Relaxed structures: Mg2SeTe

In Mg2SeTe, every Mg atom was replaced by Ca or Cd. Each began in the structure of Mg2SeTe, and the atoms and the lattice relaxed within its symmetry.

Mg2SeTe (P3m1), relaxed in LDA (GPAW):
{"group": "P3m1", "cell": {"a": 4.334, "c": 7.026}, "sites": [["Mg", "1a", 0, 0, 0.0004], ["Mg", "1b", "1/3", "2/3", 0.4598], ["Se", "1b", "1/3", "2/3", 0.0978], ["Te", "1a", 0, 0, 0.6075]]}

Mg2SeTe (P3m1), relaxed in r2SCAN+D3(BJ) (VASP):
{"group": "P3m1", "cell": {"a": 4.365, "c": 7.095}, "sites": [["Mg", "1a", 0, 0, 0], ["Mg", "1b", "1/3", "2/3", 0.4594], ["Se", "1b", "1/3", "2/3", 0.0987], ["Te", "1a", 0, 0, 0.6074]]}

Mg2SeTe (P3m1), relaxed in optB88-vdW (SIESTA):
{"group": "P3m1", "cell": {"a": 4.439, "c": 7.222}, "sites": [["Mg", "1a", 0, 0, 0.9982], ["Mg", "1b", "1/3", "2/3", 0.4609], ["Se", "1b", "1/3", "2/3", 0.0997], ["Te", "1a", 0, 0, 0.6066]]}

Ca2SeTe (P-6m2), relaxed in r2SCAN (VASP):
{"group": "P-6m2", "cell": {"a": 5.224, "c": 6.126}, "sites": [["Ca", "1b", 0, 0, 0.5], ["Ca", "1e", "2/3", "1/3", 0], ["Se", "1a", 0, 0, 0], ["Te", "1f", "2/3", "1/3", 0.5]]}

Ca2SeTe (P-6m2), relaxed in PBEsol (VASP):
{"group": "P-6m2", "cell": {"a": 5.172, "c": 6.044}, "sites": [["Ca", "1b", 0, 0, 0.5], ["Ca", "1e", "2/3", "1/3", 0], ["Se", "1a", 0, 0, 0], ["Te", "1f", "2/3", "1/3", 0.5]]}

Ca2SeTe (P-6m2), relaxed in rMS-RPBEl (VASP):
{"group": "P-6m2", "cell": {"a": 5.312, "c": 6.212}, "sites": [["Ca", "1b", 0, 0, 0.5], ["Ca", "1e", "2/3", "1/3", 0], ["Se", "1a", 0, 0, 0], ["Te", "1f", "2/3", "1/3", 0.5]]}

Cd2SeTe (P3m1), relaxed in rMS-RPBEl (VASP):
{"group": "P3m1", "cell": {"a": 4.52, "c": 7.389}, "sites": [["Cd", "1a", 0, 0, 0.9928], ["Cd", "1b", "1/3", "2/3", 0.4646], ["Se", "1b", "1/3", "2/3", 0.1017], ["Te", "1a", 0, 0, 0.6063]]}

Cd2SeTe (P3m1), relaxed in r2SCAN+D3(BJ) (VASP):
{"group": "P3m1", "cell": {"a": 4.464, "c": 7.31}, "sites": [["Cd", "1a", 0, 0, 0.9943], ["Cd", "1b", "1/3", "2/3", 0.4628], ["Se", "1b", "1/3", "2/3", 0.1008], ["Te", "1a", 0, 0, 0.6075]]}

Cd2SeTe (P3m1), relaxed in optB88-vdW (SIESTA):
{"group": "P3m1", "cell": {"a": 4.533, "c": 7.449}, "sites": [["Cd", "1a", 0, 0, 0.9936], ["Cd", "1b", "1/3", "2/3", 0.4629], ["Se", "1b", "1/3", "2/3", 0.1013], ["Te", "1a", 0, 0, 0.6077]]}
